Li7Cu (Cmmm)

This crystal was built from Ag7Cu (Cmmm) by replacing Ag by Li.

How was it computed?
Structure relaxed by PBEsol in our DFT code. Relaxed separately: the hybrid HSE06 (our DFT code), the machine-learned potential PET-MAD-S 1.6 and r2SCAN (our DFT code).

Computing times, on virtual CPUs of a shared AMD EPYC server
Method | k-points | One run
PBEsol (our DFT code) | 6×6×14 | 31 s on 1 CPU
r2SCAN (our DFT code) | 6×6×14 | 27 s on 1 CPU
r2SCAN-L (VASP) | 6×6×14 | not given
HISS (our DFT code) | 5×5×11 | 41 s on 4 CPUs
HSE06 (our DFT code) | 5×5×11 | 36 s on 4 CPUs
PET-MAD-S 1.6 | n/a | under 1 s on 1 CPU
One run is the wall time to compute the 8-atom cell from scratch, at fixed geometry with those k-points, plus any analysis of its bands, orbitals and charges, which differs between methods.

PBEsol: This metal's shear constants change too much with the k-mesh or smearing to give. HSE06 tends to make a metal's bands too wide and its moments too large, so a GGA is often nearer to measurement. The density of states is a broadened average over interpolated bands, and can be 20% or more from the value at the Fermi level itself.

Where are the atoms?
The crystal is orthorhombic (Cmmm). Its primitive cell in fractional coordinates:
a, b, c = 7.364, 7.364, 2.906 Å; α, β, γ = 90°, 90°, 116.92°
Cu 0 0 0
Li 0.5 0.5 0
Li 0.733 0.267 0
Li 0.267 0.733 0
Li 0.0955 0.3238 0.5
Li 0.9045 0.6762 0.5
Li 0.3238 0.0955 0.5
Li 0.6762 0.9045 0.5

What is known of its stability?
At 0 K, PET-MAD-S 1.6 finds it unstable, with imaginary vibration in a supercell of 32 atoms (down to 64i cm⁻¹). In PBEsol it is unstable against its elements.

What does the calculation predict?
Property | PBEsol | HSE06 | PET-MAD-S 1.6 | r2SCAN
Formation energy (eV/atom) | 0.024 | 0.009 | 0.028 | 0.028
Volume per atom (Å³) | 17.57 | 18.12 | 18.14 | 18.22
Density of states at E_F (states/eV per atom) | 0.39 | 0.36 | n/a | 0.35
Highest phonon at Γ (cm⁻¹) | 357 | n/a | 348 | 352

It has no band gap in PBEsol, and the states at the Fermi level are mainly Li s and Li p. It has none in HISS or HSE06 either. With 8×8×19 k-points in place of 6×6×14, PBEsol gives a density of states at E_F of 0.44 states/eV per atom.